Relaxed structures: LiTiO2

In LiTiO2, every Ti atom was replaced by V or Mn. Each began in the structure of LiTiO2, and the atoms and the lattice relaxed within its symmetry.

LiTiO2 (R3m), unstable to distortion according to a learned potential, relaxed in PBE (VASP):
{"group": "R3m", "cell": {"a": 2.898, "c": 15.646}, "sites": [["Li", "3a", 0, 0, 0.8275], ["O", "3a", 0, 0, 0.4123], ["O", "3a", 0, 0, 0.5922], ["Ti", "3a", 0, 0, 0.0014]]}

LiVO2 (R3m), unstable to distortion according to a learned potential, relaxed in PBE (VASP) (doubtful):
{"group": "R3m", "cell": {"a": 2.782, "c": 15.607}, "sites": [["Li", "3a", 0, 0, 0.17], ["O", "3a", 0, 0, 0.4101], ["O", "3a", 0, 0, 0.5876], ["V", "3a", 0, 0, 0.999]]}

LiMnO2 (R3m), spin-polarized, not the ground state, unstable to distortion according to a learned potential, relaxed in PBE (VASP):
{"group": "R3m", "cell": {"a": 2.958, "c": 15.278}, "sites": [["Li", "3a", 0, 0, 0.8263], ["Mn", "3a", 0, 0, 0.0013], ["O", "3a", 0, 0, 0.4092], ["O", "3a", 0, 0, 0.5966]]}
